Crystal record: WHfSe2Te2 (P-6m2)

This crystal was derived from WMoSe2Te2 (P-6m2; itself made from MoTe2 by substitution) by replacing Mo by Hf. Relaxed with rev-vdW-DF2 (Quantum ESPRESSO) in place of rev-vdW-DF2 (VASP), this cell has proportions that differ by 7%, so its geometry is uncertain.

Method
rev-vdW-DF2: plane-wave DFT (VASP), gave the structure

Computing times, on virtual CPUs of a shared server
Method | k-points | One run
rev-vdW-DF2 (VASP) | 13×13×3 | not given
r2SCAN (GPAW) | 13×13×3 | 4.2 min on 2 CPUs
One run is the wall time to compute the 6-atom cell from scratch, at fixed geometry with those k-points, plus any analysis of its bands, orbitals and charges, which differs between methods.

The density of states is a broadened average over interpolated bands, and can be 20% or more from the value at the Fermi level itself.

Properties
Property | rev-vdW-DF2
Formation energy (eV/atom) | −0.474
Volume per atom (Å³) | 23.98
Density of states at E_F (states/eV per atom) | 0.65

It has no band gap in rev-vdW-DF2, and the states at the Fermi level are mainly Te p and Hf d. In Quantum ESPRESSO, rev-vdW-DF2 gives a volume per atom of 24.68 Å³ and a density of states at E_F of 0.44 states/eV per atom.

Structure
data_WHfSe2Te2
_symmetry_space_group_name_H-M 'P-6m2'
_symmetry_Int_Tables_number 187
_cell_length_a 3.417
_cell_length_b 3.417
_cell_length_c 14.226
_cell_angle_alpha 90
_cell_angle_beta 90
_cell_angle_gamma 120
loop_
_atom_site_label
_atom_site_fract_x
_atom_site_fract_y
_atom_site_fract_z
Se1 0.6667 0.3333 0.3842
Hf1 0.6667 0.3333 0
Te1 0 0 0.15
W1 0 0 0.5